Tetragonal PbCr2SnO6 from first principles

PbCr2SnO6 was modelled from PbTi2GeO6 (P4mm; itself made from PbTiO3 by substitution) by replacing Ti by Cr, then replacing Ge by Sn.

We optimised the atoms and lattice with plane-wave rev-vdW-DF2 in VASP, keeping the symmetry.

Computing times, on virtual CPUs of a shared server
Method | k-points | One run
rev-vdW-DF2 (VASP) | 8×8×3 | 3.4 min on 6 CPUs
r2SCAN (VASP) | 8×8×3 | 7.6 min on 2 CPUs
One run is the wall time to compute the 10-atom cell from scratch, at fixed geometry with those k-points, plus any analysis of its bands, orbitals and charges, which differs between methods.

A machine-learned potential finds that this structure, once disturbed, distorts and gains at least 171 meV per atom. The density of states is a broadened average over interpolated bands, and can be 20% or more from the value at the Fermi level itself. rev-vdW-DF2 often misses the gap of magnetic compounds like this one. The spins were started parallel, and another order may lie lower.

The crystal is tetragonal (P4mm). Its primitive cell in JSON:
{"lattice_angstrom": [[3.7338, 0.0, 0.0], [0.0, 3.7338, 0.0], [0.0, 0.0, 9.1739]], "species": ["O", "O", "O", "O", "O", "O", "Cr", "Cr", "Sn", "Pb"], "fractional": [[0.0, 0.5, 0.236], [0.5, 0.0, 0.236], [0.5, 0.5, 0.4803], [0.0, 0.5, 0.7472], [0.5, 0.0, 0.7472], [0.5, 0.5, 0.9889], [0.5, 0.5, 0.2938], [0.5, 0.5, 0.8042], [0.0, 0.0, 0.082], [0.0, 0.0, 0.5746]]}

Formation energy (eV/atom): rev-vdW-DF2 gives −1.715
Spin moment per atom (μB): rev-vdW-DF2 gives 0.40
Volume per atom (Å³): rev-vdW-DF2 gives 12.79
Density of states at E_F (states/eV per atom): rev-vdW-DF2 gives 0.40

It has no band gap in rev-vdW-DF2, and the states at the Fermi level are mainly Cr d and O p.